SrNiCr3O8 (R-3m)

The starting structure is that of SrNi4O8 (R-3m), with the Ni on one of its sites replaced by Cr.

VASP relaxed the atoms and the lattice in PBE+U, with PBE PAW potentials (O, Cr_pv, Ni_pv, Sr_sv), a 520 eV cutoff, Gaussian smearing of 0.05 eV, U = 3.7 eV on Cr d, U = 6.2 eV on Ni d and 5×5×5 k-points along the computed cell's own vectors. r2SCAN was run once at that geometry, with no U, from the same starting spins. Its potential for Cr has the 3p shell in the core. The spins are collinear and spin–orbit coupling is left out, so no moment has an orbital part. An atom's moment is the part within a sphere round it, so the atoms' moments needn't add up to the cell's. In a test, such moments on V to Ni lay typically 0.2 to 0.4 μB from measured ordered moments. In a test, a search of spin orders like the one below ended with antiparallel spins for three in four known antiferromagnets, and with parallel ones for seven in eight ferromagnets.

Computing times, on virtual CPUs of a shared server
Method | k-points | Work | Runs | Total CPU time
PBE+U (VASP) | 5×5×5 | 1 cell of 13 atoms, relaxed | 12 | 17 h
r2SCAN (VASP) | 5×5×5 | 1 cell of 13 atoms, fixed geometry | 1 | 42 min
A total includes any relaxation, mostly from another method's geometry, and further runs for band edges, spin states, other properties or references, whose cells and meshes can differ.

The PBE+U formation energy is against the pure elements, each relaxed by the same method but with no U on Cr or Ni. It includes the fitted corrections of Wang et al. (2021) that the Materials Project uses: −0.687 eV for each O, −1.999 eV for each Cr and −2.541 eV for each Ni. In a test on known compounds, such values lay typically 0.05 eV per atom from measured enthalpies, and over 0.18 in one case of ten. It doesn't show whether the crystal is stable against other compounds.

The crystal is trigonal (R-3m). Its 13-atom cell in fractional coordinates:
a, b, c = 6.919, 6.919, 6.919 Å; α, β, γ = 50.31°, 50.31°, 50.31°
O 0.7239 0.7239 0.7239
O 0.2761 0.2761 0.2761
O 0.7018 0.2331 0.2331
O 0.7669 0.7669 0.2982
O 0.2982 0.7669 0.7669
O 0.7669 0.2982 0.7669
O 0.2331 0.2331 0.7018
O 0.2331 0.7018 0.2331
Cr 0 0.5 0.5
Cr 0.5 0.5 0
Cr 0.5 0 0.5
Ni 0 0 0
Sr 0.5 0.5 0.5

Spin moments in μB, in the same order of atoms:
PBE+U: 0.00 0.00 −0.06 −0.06 −0.06 −0.06 −0.06 −0.06 2.19 2.19 2.19 1.73 0.00
r2SCAN: −0.07 −0.07 −0.04 −0.04 −0.04 −0.04 −0.04 −0.04 2.30 2.30 2.30 1.41 0.00

Property | Method and value
Net spin moment of the 13-atom cell | PBE+U gives 8.00 μB, r2SCAN gives 8.00 μB
Formation energy | PBE+U gives −2.098 eV/atom
Volume | PBE+U gives 13.90 Å³ per atom

In PBE+U the state given has parallel spins, and a gap at the computed k-points. Its spins started with sizes of 4 μB on Cr and 3 μB on Ni. The crystal was first relaxed from a start with parallel spins, and two other patterns of signs were then tried at that geometry. The first state is the one given. The nearest other had antiparallel spins that cancel, and lay within 1 meV per atom of Cr or Ni of it, above or below. So small a difference leaves the true order open. The relaxation kept the symmetry of the atoms and their starting spins. Any distortions of under 0.02 Å were then averaged out.